Magnetic moments of TlV3O2F6 (P21/c)

The starting structure is that of LiV3O2F6 (P21/c), with Li replaced by Tl.

VASP relaxed the atoms and the lattice in PBE+U, with PBE PAW potentials (O, F, V_pv, Tl_d), a 520 eV cutoff, Gaussian smearing of 0.05 eV, U = 3.25 eV on V d and 4×5×2 k-points along the computed cell's own vectors. r2SCAN was run once at that geometry, with no U, from the same starting spins. The spins are collinear and spin–orbit coupling is left out, so no moment has an orbital part. An atom's moment is the part within a sphere round it, so the atoms' moments needn't add up to the cell's. In a test, such moments on V to Ni lay typically 0.2 to 0.4 μB from measured ordered moments. In a test, a search of spin orders like the one below ended with antiparallel spins for three in four known antiferromagnets, and with parallel ones for seven in eight ferromagnets.

Computing times, on virtual CPUs of a shared Intel Xeon server
Method | k-points | Work | Runs | Total CPU time
PBE+U (VASP) | 4×5×2 | 1 cell of 24 atoms, relaxed | 11 | 62 h
r2SCAN (VASP) | 4×5×2 | 1 cell of 24 atoms, fixed geometry | 1 | 3.2 h
A total includes any relaxation, mostly from another method's geometry, and further runs for band edges, spin states, other properties or references, whose cells and meshes can differ.

The PBE+U formation energy is against the pure elements, each relaxed by the same method but with no U on V. It includes the fitted corrections of Wang et al. (2021) that the Materials Project uses: −0.687 eV for each O, −0.462 eV for each F and −1.700 eV for each V. In a test on known compounds, such values lay typically 0.05 eV per atom from measured enthalpies, and over 0.18 in one case of ten. It doesn't show whether the crystal is stable against other compounds.

The crystal is monoclinic, P21/c (No. 14), with a = 5.845 Å, b = 5.177 Å, c = 10.830 Å, β = 98.8°. These and the sites are of the conventional cell, and the computed one has 24 atoms.

Element | Site | Position | Spin moment in PBE+U (μB) | Spin moment in r2SCAN (μB)
O | 4e | 0.5289, 0.3159, 0.1763 | −0.08 | −0.11
F | 4e | 0.3825, 0.3222, 0.4168 | 0.01 | 0.01
F | 4e | 0.2054, 0.5829, 0.0626 | 0.01 | 0.00
F | 4e | 0.0195, 0.2566, 0.2284 | 0.00 | 0.00
V | 2d | 1/2, 0, 1/2 | 1.94 | 1.95
V | 4e | 0.7080, 0.0034, 0.2524 | 1.95 | 1.93
Tl | 2a | 0, 0, 0 | 0.00 | 0.00

Property | Method and value
Net spin moment of the 24-atom cell | PBE+U gives 12.00 μB, r2SCAN gives 12.00 μB
Formation energy | PBE+U gives −2.746 eV/atom
Volume | PBE+U gives 13.50 Å³ per atom

In PBE+U the state given has parallel spins, and a gap at the computed k-points. Its spins started with sizes of 3 μB on V. The crystal was first relaxed from a start with parallel spins, and two other patterns of signs were then tried at that geometry. The first state is the one given. The nearest other had antiparallel spins that cancel, and lay 17 meV per atom of V above it. An order that wasn't tried may lie lower. The relaxation kept the symmetry of the atoms and their starting spins. Any distortions of under 0.02 Å were then averaged out.